Relaxed structures: Pb5ZnSe6

A uniaxial stress strained Pb5ZnSe6 along [001]. Positive strain is tensile. Indices refer to the conventional cell of the ordered crystal (C2/m). The atoms and the rest of the lattice relaxed, so that the only stress is the imposed one.

Pb5ZnSe6 (C2/m), unstable to distortion according to a learned potential, relaxed in r2SCAN (VASP):
{"group": "C2/m", "cell": {"a": 18.734, "b": 4.341, "c": 8.64, "beta": 105.67}, "sites": [["Pb", "2b", 0, 0.5, 0], ["Pb", "4i", 0.1614, 0, 0.8382], ["Pb", "4i", 0.1618, 0, 0.3465], ["Se", "4i", 0.0054, 0, 0.2621], ["Se", "4i", 0.1358, 0.5, 0.5827], ["Se", "4i", 0.1695, 0.5, 0.1018], ["Zn", "2d", 0, 0.5, 0.5]]}

Pb5ZnSe6 (C2/m), unstable to distortion according to a learned potential, relaxed in PBEsol (GPAW):
{"group": "C2/m", "cell": {"a": 18.435, "b": 4.26, "c": 8.497, "beta": 105.16}, "sites": [["Pb", "2b", 0, 0.5, 0], ["Pb", "4i", 0.1617, 0, 0.837], ["Pb", "4i", 0.1653, 0, 0.3459], ["Se", "4i", 0.0054, 0, 0.2696], ["Se", "4i", 0.1395, 0.5, 0.5805], ["Se", "4i", 0.1686, 0.5, 0.0971], ["Zn", "2d", 0, 0.5, 0.5]]}

Pb5ZnSe6 (C2/m), +1% uniaxial strain along [001], relaxed in r2SCAN (VASP):
{"group": "C2/m", "cell": {"a": 18.734, "b": 4.32, "c": 8.727, "beta": 105.83}, "sites": [["Pb", "2b", 0, 0.5, 0], ["Pb", "4i", 0.1612, 0, 0.8371], ["Pb", "4i", 0.1617, 0, 0.3452], ["Se", "4i", 0.0054, 0, 0.2611], ["Se", "4i", 0.1357, 0.5, 0.5826], ["Se", "4i", 0.1695, 0.5, 0.1018], ["Zn", "2d", 0, 0.5, 0.5]]}

Pb5ZnSe6 (C2/m), +1% uniaxial strain along [001], relaxed in PBEsol (GPAW):
{"group": "C2/m", "cell": {"a": 18.436, "b": 4.236, "c": 8.582, "beta": 105.27}, "sites": [["Pb", "2b", 0, 0.5, 0], ["Pb", "4i", 0.1617, 0, 0.8364], ["Pb", "4i", 0.1651, 0, 0.3452], ["Se", "4i", 0.0053, 0, 0.269], ["Se", "4i", 0.1395, 0.5, 0.5801], ["Se", "4i", 0.1686, 0.5, 0.0967], ["Zn", "2d", 0, 0.5, 0.5]]}

Pb5ZnSe6 (C2/m), +2% uniaxial strain along [001], relaxed in r2SCAN (VASP):
{"group": "C2/m", "cell": {"a": 18.739, "b": 4.3, "c": 8.814, "beta": 106.07}, "sites": [["Pb", "2b", 0, 0.5, 0], ["Pb", "4i", 0.161, 0, 0.8357], ["Pb", "4i", 0.1618, 0, 0.3436], ["Se", "4i", 0.0055, 0, 0.26], ["Se", "4i", 0.1356, 0.5, 0.5828], ["Se", "4i", 0.1696, 0.5, 0.1024], ["Zn", "2d", 0, 0.5, 0.5]]}

Pb5ZnSe6 (C2/m), +2% uniaxial strain along [001], relaxed in PBEsol (GPAW):
{"group": "C2/m", "cell": {"a": 18.436, "b": 4.213, "c": 8.667, "beta": 105.4}, "sites": [["Pb", "2b", 0, 0.5, 0], ["Pb", "4i", 0.1617, 0, 0.8359], ["Pb", "4i", 0.1649, 0, 0.3445], ["Se", "4i", 0.0053, 0, 0.2682], ["Se", "4i", 0.1394, 0.5, 0.5798], ["Se", "4i", 0.1686, 0.5, 0.0964], ["Zn", "2d", 0, 0.5, 0.5]]}

Pb5ZnSe6 (C2/m), +3% uniaxial strain along [001], relaxed in r2SCAN (VASP):
{"group": "C2/m", "cell": {"a": 18.754, "b": 4.285, "c": 8.901, "beta": 106.53}, "sites": [["Pb", "2b", 0, 0.5, 0], ["Pb", "4i", 0.1604, 0, 0.8328], ["Pb", "4i", 0.1624, 0, 0.341], ["Se", "4i", 0.006, 0, 0.2587], ["Se", "4i", 0.1353, 0.5, 0.5848], ["Se", "4i", 0.1699, 0.5, 0.1052], ["Zn", "2d", 0, 0.5, 0.5]]}

Pb5ZnSe6 (C2/m), +3% uniaxial strain along [001], relaxed in PBEsol (GPAW):
{"group": "C2/m", "cell": {"a": 18.437, "b": 4.191, "c": 8.752, "beta": 105.54}, "sites": [["Pb", "2b", 0, 0.5, 0], ["Pb", "4i", 0.1617, 0, 0.8353], ["Pb", "4i", 0.1647, 0, 0.3437], ["Se", "4i", 0.0053, 0, 0.2674], ["Se", "4i", 0.1392, 0.5, 0.5796], ["Se", "4i", 0.1686, 0.5, 0.0963], ["Zn", "2d", 0, 0.5, 0.5]]}

Pb5ZnSe6 (C2/m), +3% uniaxial strain along [001], other dimensions held, relaxed in r2SCAN (VASP):
{"group": "C2/m", "cell": {"a": 18.773, "b": 4.341, "c": 8.9, "beta": 106.12}, "sites": [["Pb", "2b", 0, 0.5, 0], ["Pb", "4i", 0.16, 0, 0.8309], ["Pb", "4i", 0.1615, 0, 0.3379], ["Se", "4i", 0.0058, 0, 0.2565], ["Se", "4i", 0.1346, 0.5, 0.5837], ["Se", "4i", 0.17, 0.5, 0.1042], ["Zn", "2d", 0, 0.5, 0.5]]}

Pb5ZnSe6 (C2/m), +3% uniaxial strain along [001], other dimensions held, relaxed in PBEsol (GPAW):
{"group": "C2/m", "cell": {"a": 18.474, "b": 4.26, "c": 8.752, "beta": 105.59}, "sites": [["Pb", "2b", 0, 0.5, 0], ["Pb", "4i", 0.1615, 0, 0.8353], ["Pb", "4i", 0.1636, 0, 0.3429], ["Se", "4i", 0.0052, 0, 0.2643], ["Se", "4i", 0.1382, 0.5, 0.5796], ["Se", "4i", 0.169, 0.5, 0.097], ["Zn", "2d", 0, 0.5, 0.5]]}
